Relaxed structures from a DFT study of interstitial Ni in Al2O3 (R-3c)

They can include metastable forms, forms that only their symmetry keeps from distorting, and reference structures, such as a clean host or a free molecule. Many lattices were held, and may come from another functional.

A supercell with the defect (32 Al, 1 Ni and 48 O atoms, charge +2, net moment 2 μB), relaxed in r2SCAN:
81
Lattice="-4.7539 -8.2341 0 -9.5079 0 0 -4.7539 -2.7447 -8.6536" pbc="T T T"
Al -9.507 -8.249 -8.429
Al -11.898 -4.11 -8.429
Al -7.118 -4.109 -8.429
Al -14.262 -8.233 -8.267
O -8.587 -9.602 -7.569
O -11.142 -8.339 -7.558
O -8.75 -6.749 -7.64
O -10.979 -5.516 -7.64
O -6.222 -5.48 -7.559
O -13.53 -4.23 -7.569
O -8.795 -4.201 -7.639
O -11.16 -2.647 -7.558
O -6.407 -2.634 -7.569
O -13.326 -9.605 -7.537
O -15.917 -8.358 -7.537
O -13.543 -6.737 -7.537
Al -11.897 -6.866 -6.742
Al -7.122 -6.87 -6.742
Al -9.505 -2.732 -6.742
Al -4.754 -2.745 -6.744
Al -9.509 -5.489 -6.563
Al -16.647 -9.605 -6.244
Al -11.883 -9.615 -6.244
Al -14.256 -5.483 -6.244
O -14.991 -9.73 -5.403
O -10.246 -9.738 -5.407
O -12.604 -8.12 -5.403
O -7.864 -8.101 -5.397
O -15.191 -6.855 -5.403
O -10.377 -6.864 -5.44
O -12.59 -5.61 -5.396
O -7.882 -5.556 -5.44
O -10.265 -4.051 -5.441
O -5.461 -4.006 -5.407
O -8.069 -2.761 -5.396
O -12.817 -2.727 -5.407
Al -9.505 -8.302 -4.58
Al -14.262 -8.234 -4.568
Al -11.944 -4.086 -4.579
Al -7.074 -4.081 -4.579
Ni -9.508 -5.489 -4.326
Al -11.942 -6.898 -4.074
Al -7.071 -6.892 -4.074
Al -9.511 -2.677 -4.073
Al -4.754 -2.745 -4.085
O -10.947 -8.218 -3.257
O -6.426 -5.369 -3.257
O -3.825 -4.124 -3.25
O -11.151 -2.878 -3.256
O -6.199 -8.252 -3.246
O -13.555 -6.973 -3.246
O -8.751 -6.928 -3.212
O -11.133 -5.423 -3.213
O -8.639 -4.115 -3.213
O -6.412 -2.859 -3.25
O -8.77 -1.241 -3.246
O -4.025 -1.249 -3.25
Al -4.76 -5.496 -2.409
Al -7.133 -1.364 -2.409
Al -2.369 -1.374 -2.409
Al -9.508 -5.49 -2.09
Al -14.262 -8.234 -1.909
Al -9.51 -8.247 -1.911
Al -11.894 -4.109 -1.911
Al -7.119 -4.113 -1.911
O -12.608 -8.345 -1.084
O -7.856 -8.332 -1.095
O -5.486 -6.749 -1.084
O -12.794 -5.499 -1.095
O -5.473 -4.242 -1.116
O -7.873 -2.64 -1.095
O -3.099 -2.621 -1.116
O -10.429 -1.377 -1.084
O -5.69 -1.374 -1.116
O -10.221 -6.778 -1.014
O -8.037 -5.463 -1.013
O -10.266 -4.23 -1.013
Al -4.754 -2.745 -0.386
Al -11.898 -6.87 -0.224
Al -7.118 -6.869 -0.224
Al -9.508 -2.73 -0.224

A supercell with the defect (64 Al, 1 Ni and 96 O atoms, charge +2, net moment 2 μB), relaxed in r2SCAN:
161
Lattice="9.5079 -5.4894 -4.3268 0 10.9788 -4.3268 9.5079 5.4894 4.3268" pbc="T T T"
O 7.854 5.6 -7.565
Al 9.507 5.489 -6.736
Al 9.517 2.747 -6.259
Al 7.136 6.867 -6.251
Al 11.865 6.859 -6.246
O 8.784 -1.481 -5.41
O 11.153 0.121 -5.411
O 8.578 1.38 -5.407
O 11.157 2.635 -5.411
O 8.794 4.229 -5.413
O 6.191 5.48 -5.403
O 10.962 5.491 -5.403
O 8.774 6.746 -5.403
O 13.53 6.738 -5.434
O 6.398 8.347 -5.41
O 11.145 8.35 -5.41
O 3.827 9.598 -5.411
Al 14.262 8.234 -4.717
Al 9.52 -0.007 -4.565
Al 11.883 4.115 -4.572
Al 7.189 4.162 -4.575
Al 4.754 8.248 -4.565
Al 9.5 8.237 -4.569
Ni 4.754 2.745 -4.327
Al 9.505 -2.744 -4.082
Al 7.199 1.345 -4.078
Al 11.883 1.381 -4.084
Al 9.52 5.497 -4.089
Al 14.264 5.47 -4.105
Al 4.744 5.562 -4.078
Al 2.371 9.601 -4.084
Al 7.132 9.603 -4.082
Al 11.868 9.615 -4.105
Al 16.655 9.617 -4.105
O 10.236 -1.258 -3.25
O 10.229 1.264 -3.251
O 7.842 2.868 -3.251
O 3.104 5.357 -3.251
O 15.019 6.971 -3.306
O 3.299 8.227 -3.251
O 12.79 8.21 -3.306
O 5.48 9.494 -3.25
O 14.978 9.521 -3.306
O 10.424 -4.118 -3.245
O 7.86 -2.855 -3.243
O 12.6 -2.858 -3.219
O 5.484 -1.25 -3.247
O 8.059 -0.012 -3.24
O 12.804 0.012 -3.243
O 5.514 1.304 -3.217
O 3.127 2.807 -3.217
O 12.613 2.861 -3.248
O 5.622 4.123 -3.217
O 10.428 4.122 -3.243
O 15.185 4.122 -3.238
O 7.848 5.374 -3.247
O 12.621 5.387 -3.241
O 5.489 6.985 -3.24
O 10.226 6.974 -3.242
O 8.051 8.234 -3.243
O 17.548 8.236 -3.241
O 0.724 9.493 -3.248
O 10.24 9.491 -3.238
O 3.096 11.082 -3.243
O 7.862 11.086 -3.245
O 12.617 11.079 -3.241
O 5.684 12.341 -3.219
Al 7.138 -1.379 -2.395
Al 11.873 -1.357 -2.408
Al 9.515 2.744 -2.403
Al 14.263 2.746 -2.409
Al 16.661 6.84 -2.427
Al 2.375 6.869 -2.403
Al 7.134 6.871 -2.395
Al 11.855 6.853 -2.427
Al 4.747 10.96 -2.408
Al 9.509 10.978 -2.409
Al 14.27 11.009 -2.427
Al 14.262 8.234 -2.235
Al 4.754 2.745 -2.091
Al 4.747 -0.03 -1.9
Al 9.507 0.001 -1.918
Al 14.27 0.019 -1.919
Al 2.355 4.139 -1.9
Al 7.161 4.125 -1.9
Al 11.882 4.108 -1.932
Al 16.642 4.11 -1.924
Al 4.754 8.233 -1.918
Al 9.501 8.235 -1.924
Al 7.144 12.335 -1.919
Al 11.879 12.358 -1.932
O 8.583 -1.37 -1.079
O 13.333 -1.362 -1.108
O 6.399 -0.1 -1.085
O 11.154 -0.107 -1.082
O 15.921 -0.104 -1.083
O 8.777 1.488 -1.089
O 13.536 1.485 -1.076
O 1.468 2.743 -1.085
O 10.965 2.744 -1.084
O 15.717 2.752 -1.076
O 8.79 4.005 -1.085
O 13.528 3.994 -1.086
O 6.396 5.592 -1.085
O 11.168 5.605 -1.08
O 15.912 5.622 -1.076
O 3.832 6.857 -1.089
O 8.588 6.857 -1.084
O 13.394 6.856 -1.11
O 6.403 8.118 -1.079
O 11.175 8.111 -1.076
O 15.889 8.171 -1.11
O 4.024 9.713 -1.082
O 8.787 9.715 -1.076
O 13.503 9.675 -1.11
O 6.212 10.967 -1.083
O 10.957 10.99 -1.087
O 8.78 12.237 -1.076
O 13.532 12.228 -1.08
O 6.416 13.837 -1.108
O 11.156 13.834 -1.084
O 4.039 1.457 -1.021
O 6.227 2.769 -1.021
O 3.997 4.008 -1.021
Al 2.361 1.361 -0.221
Al 7.149 1.364 -0.221
Al 11.884 1.376 -0.245
Al 16.646 1.378 -0.242
Al 14.272 5.417 -0.249
Al 4.753 5.509 -0.221
Al 9.496 5.482 -0.238
Al 7.133 9.598 -0.242
Al 11.817 9.634 -0.249
Al 9.511 13.722 -0.245
Al 9.516 2.742 0.243
Al 14.262 2.731 0.238
Al 11.827 6.817 0.249
Al 7.134 6.864 0.245
Al 9.496 10.986 0.238
Al 4.754 2.745 0.39
O 10.433 1.37 1.079
O 15.189 1.381 1.085
O 7.871 2.629 1.083
O 12.618 2.632 1.084
O 5.487 4.241 1.108
O 10.242 4.233 1.076
O 8.054 5.488 1.076
O 12.825 5.499 1.076
O 5.484 6.755 1.082
O 10.223 6.75 1.087
O 7.86 8.344 1.084
O 10.438 9.599 1.08
O 7.863 10.858 1.085
O 10.232 12.459 1.084
Al 7.151 4.12 1.919
Al 11.881 4.111 1.924
Al 9.499 8.232 1.932
Al 9.51 5.49 2.409
O 8.592 4.118 3.245
O 11.162 5.379 3.238
O 8.785 6.975 3.248

A supercell with the defect (32 Al, 1 Ni and 48 O atoms, charge +2, net moment 2 μB), relaxed in HSE06:
81
Lattice="-4.7509 -8.2288 0 -9.5018 0 0 -4.7509 -2.7429 -8.6486" pbc="T T T"
Al -9.501 -8.244 -8.424
Al -11.89 -4.107 -8.424
Al -7.113 -4.106 -8.424
Al -14.252 -8.228 -8.255
O -8.581 -9.595 -7.565
O -11.135 -8.334 -7.554
O -8.743 -6.744 -7.64
O -10.972 -5.513 -7.639
O -6.217 -5.476 -7.554
O -13.52 -4.228 -7.564
O -8.789 -4.198 -7.638
O -11.152 -2.645 -7.554
O -6.403 -2.632 -7.565
O -13.317 -9.599 -7.531
O -15.907 -8.353 -7.53
O -13.533 -6.732 -7.53
Al -11.887 -6.862 -6.738
Al -7.117 -6.864 -6.738
Al -9.5 -2.731 -6.738
Al -4.75 -2.743 -6.742
Al -9.502 -5.485 -6.567
Al -16.636 -9.598 -6.239
Al -11.875 -9.609 -6.239
Al -14.246 -5.48 -6.239
O -14.981 -9.725 -5.399
O -10.239 -9.732 -5.405
O -12.594 -8.114 -5.399
O -7.859 -8.094 -5.393
O -15.182 -6.851 -5.399
O -10.366 -6.856 -5.439
O -12.581 -5.606 -5.392
O -7.881 -5.552 -5.439
O -10.256 -4.053 -5.44
O -5.456 -4.004 -5.405
O -8.064 -2.76 -5.392
O -12.808 -2.724 -5.404
Al -9.5 -8.296 -4.58
Al -14.252 -8.229 -4.566
Al -11.935 -4.083 -4.58
Al -7.068 -4.08 -4.58
Ni -9.501 -5.486 -4.324
Al -11.934 -6.892 -4.069
Al -7.067 -6.889 -4.069
Al -9.502 -2.675 -4.068
Al -4.75 -2.743 -4.082
O -10.938 -8.212 -3.257
O -6.422 -5.365 -3.256
O -11.143 -2.877 -3.256
O -6.194 -8.248 -3.244
O -13.546 -6.968 -3.244
O -8.747 -6.919 -3.209
O -11.121 -5.42 -3.21
O -8.636 -4.116 -3.209
O -3.821 -4.121 -3.25
O -6.408 -2.858 -3.249
O -8.763 -1.239 -3.244
O -4.022 -1.247 -3.249
Al -4.756 -5.492 -2.41
Al -7.128 -1.363 -2.41
Al -2.367 -1.374 -2.41
Al -9.501 -5.487 -2.081
Al -14.252 -8.229 -1.907
Al -9.503 -8.24 -1.911
Al -11.886 -4.108 -1.911
Al -7.116 -4.11 -1.91
O -12.599 -8.34 -1.084
O -7.85 -8.327 -1.094
O -5.482 -6.744 -1.084
O -12.786 -5.496 -1.094
O -5.469 -4.24 -1.118
O -7.868 -2.638 -1.095
O -3.096 -2.619 -1.119
O -10.422 -1.376 -1.084
O -5.686 -1.373 -1.118
O -10.213 -6.774 -1.01
O -8.031 -5.459 -1.009
O -10.26 -4.228 -1.009
Al -4.75 -2.744 -0.393
Al -11.89 -6.866 -0.225
Al -7.112 -6.865 -0.225
Al -9.502 -2.728 -0.225

A supercell with the defect (32 Al, 1 Ni and 48 O atoms, charge +2, net moment 2 μB), relaxed in PBEsol:
81
Lattice="-4.7727 -8.2666 0 -9.5455 0 0 -4.7727 -2.7555 -8.6721" pbc="T T T"
Al -9.544 -8.281 -8.444
Al -11.945 -4.126 -8.444
Al -7.146 -4.125 -8.444
Al -14.318 -8.266 -8.283
O -8.783 -6.773 -7.658
O -11.021 -5.539 -7.658
O -8.831 -4.218 -7.656
O -13.374 -9.642 -7.556
O -8.618 -9.64 -7.585
O -15.981 -8.395 -7.555
O -11.185 -8.372 -7.572
O -13.598 -6.76 -7.555
O -6.245 -5.501 -7.573
O -13.584 -4.248 -7.585
O -11.204 -2.657 -7.573
O -6.433 -2.642 -7.585
Al -11.946 -6.892 -6.761
Al -7.149 -6.9 -6.761
Al -4.772 -2.756 -6.761
Al -9.54 -2.741 -6.761
Al -9.546 -5.51 -6.571
Al -11.927 -9.652 -6.253
Al -16.713 -9.644 -6.253
Al -14.313 -5.504 -6.253
O -15.049 -9.77 -5.417
O -10.284 -9.778 -5.418
O -12.652 -8.151 -5.417
O -7.893 -8.131 -5.41
O -15.253 -6.882 -5.417
O -10.419 -6.892 -5.448
O -12.639 -5.635 -5.41
O -7.911 -5.58 -5.448
O -10.305 -4.065 -5.449
O -5.482 -4.02 -5.418
O -8.103 -2.771 -5.409
O -12.869 -2.739 -5.417
Al -14.318 -8.267 -4.582
Al -9.54 -8.331 -4.591
Al -11.99 -4.107 -4.59
Al -7.106 -4.096 -4.59
Ni -9.545 -5.511 -4.336
Al -11.984 -6.926 -4.082
Al -7.1 -6.915 -4.082
Al -4.772 -2.755 -4.09
Al -9.55 -2.691 -4.081
O -10.987 -8.251 -3.263
O -6.221 -8.284 -3.255
O -13.608 -7.002 -3.254
O -6.451 -5.387 -3.262
O -3.837 -4.14 -3.255
O -11.197 -2.891 -3.262
O -6.438 -2.871 -3.255
O -4.041 -1.252 -3.255
O -8.806 -1.244 -3.254
O -8.785 -6.957 -3.223
O -11.179 -5.443 -3.224
O -8.671 -4.13 -3.224
Al -4.777 -5.519 -2.419
Al -7.163 -1.37 -2.419
Al -2.377 -1.378 -2.419
Al -9.544 -5.512 -2.101
Al -14.318 -8.267 -1.911
Al -9.549 -8.281 -1.911
Al -11.941 -4.122 -1.911
Al -7.144 -4.13 -1.911
O -12.657 -8.38 -1.087
O -7.886 -8.365 -1.099
O -5.506 -6.774 -1.087
O -12.844 -5.521 -1.099
O -5.492 -4.262 -1.117
O -7.905 -2.65 -1.1
O -3.109 -2.627 -1.117
O -10.472 -1.382 -1.087
O -5.716 -1.38 -1.116
O -10.259 -6.805 -1.016
O -8.069 -5.483 -1.014
O -10.307 -4.249 -1.014
Al -4.772 -2.756 -0.389
Al -11.944 -6.897 -0.228
Al -7.145 -6.896 -0.228
Al -9.546 -2.741 -0.228
